Magnetic moments of Ca3Ru2MnO9 (P1)

The starting structure is that of Ba3CaIr2O9 (P-3m1), with Ca replaced by Mn, Ir replaced by Ru, and Ba replaced by Ca.

VASP relaxed the atoms and the lattice in PBE+U, with PBE PAW potentials (O, Ca_pv, Mn_pv, Ru_pv), a 520 eV cutoff, Gaussian smearing of 0.05 eV, U = 3.9 eV on Mn d and 5×5×4 k-points along the computed cell's own vectors. r2SCAN was run once at that geometry, with no U, from the same starting spins. The spins are collinear and spin–orbit coupling is left out, so no moment has an orbital part. An atom's moment is the part within a sphere round it, so the atoms' moments needn't add up to the cell's. In a test, such moments on V to Ni lay typically 0.2 to 0.4 μB from measured ordered moments.

Computing times, on virtual CPUs of a shared Intel Xeon server
Method | k-points | Work | Runs | Total CPU time
PBE+U (VASP) | 5×5×4 | 1 cell of 15 atoms, relaxed | 39 | 18 h
r2SCAN (VASP) | 5×5×4 | 1 cell of 15 atoms, fixed geometry | 1 | 63 min
A total includes any relaxation, mostly from another method's geometry, and further runs for band edges, spin states, other properties or references, whose cells and meshes can differ.

The PBE+U formation energy is against the pure elements, each relaxed by the same method but with no U on Mn. It includes the fitted corrections of Wang et al. (2021) that the Materials Project uses: −0.687 eV for each O and −1.668 eV for each Mn. In a test on known compounds, such values lay typically 0.05 eV per atom from measured enthalpies, and over 0.18 in one case of ten. It doesn't show whether the crystal is stable against other compounds.

The crystal is triclinic, P1 (No. 1), with a = 5.423 Å, b = 5.449 Å, c = 6.900 Å, α = 88.8°, β = 89.1°, γ = 61.8°. These and the sites are of the conventional cell, and the computed one has 15 atoms.

Element | Site | Position | Spin moment in PBE+U (μB) | Spin moment in r2SCAN (μB)
O | 1a | 0.8025, 0.3398, 0.6860 | 0.11 | 0.15
O | 1a | 0.9348, 0.7676, 0.7212 | 0.14 | 0.10
O | 1a | 0.3974, 0.8709, 0.6318 | 0.13 | 0.15
O | 1a | 0.6671, 0.1971, 0.3029 | −0.10 | 0.15
O | 1a | 0.2420, 0.0520, 0.2723 | −0.14 | 0.11
O | 1a | 0.1337, 0.5889, 0.3710 | −0.09 | 0.16
O | 1a | 0.4002, 0.5963, 0.9966 | 0.05 | 0.22
O | 1a | 0.9387, 0.4821, 0.0440 | 0.01 | 0.18
O | 1a | 0.5167, 0.0619, 0.9521 | 0.02 | 0.16
Ca | 1a | 0.3429, 0.3437, 0.6682 | 0.01 | 0.02
Ca | 1a | 0.9714, 0.0296, 0.9919 | 0.00 | 0.02
Ca | 1a | 0.6624, 0.6457, 0.3395 | −0.01 | 0.02
Mn | 1a | 0.0093, 0.9878, 0.4913 | 4.43 | 4.17
Ru | 1a | 0.3156, 0.3341, 0.1632 | −1.50 | 1.94
Ru | 1a | 0.6599, 0.6849, 0.8361 | 1.75 | 1.95

Net spin moment of the 15-atom cell: PBE+U gives 5.00 μB, r2SCAN gives 9.97 μB
Formation energy: PBE+U gives −2.340 eV/atom
Volume: PBE+U gives 11.98 Å³ per atom

In PBE+U the state given has antiparallel spins that don't cancel, and a gap at the computed k-points. Its spins started with sizes of 5 μB on Mn and 2 μB on Ru. The crystal was relaxed from a start with parallel spins. No other order was tried, so the true one is left open. While the symmetry was kept, the lowest of these states had partly filled d levels and no gap. So it was relaxed again with no symmetry, which lets the d orbitals fill otherwise. That lowered it by 90 meV per atom, and gave the structure and values here. The orders weren't compared again. Any distortions of under 0.02 Å were then averaged out. The crystal started in the space group P-3m1 and ended in P1. That change may belong to this one state at 0 K, and need not be seen in a sample. r2SCAN reached another spin state than PBE+U did.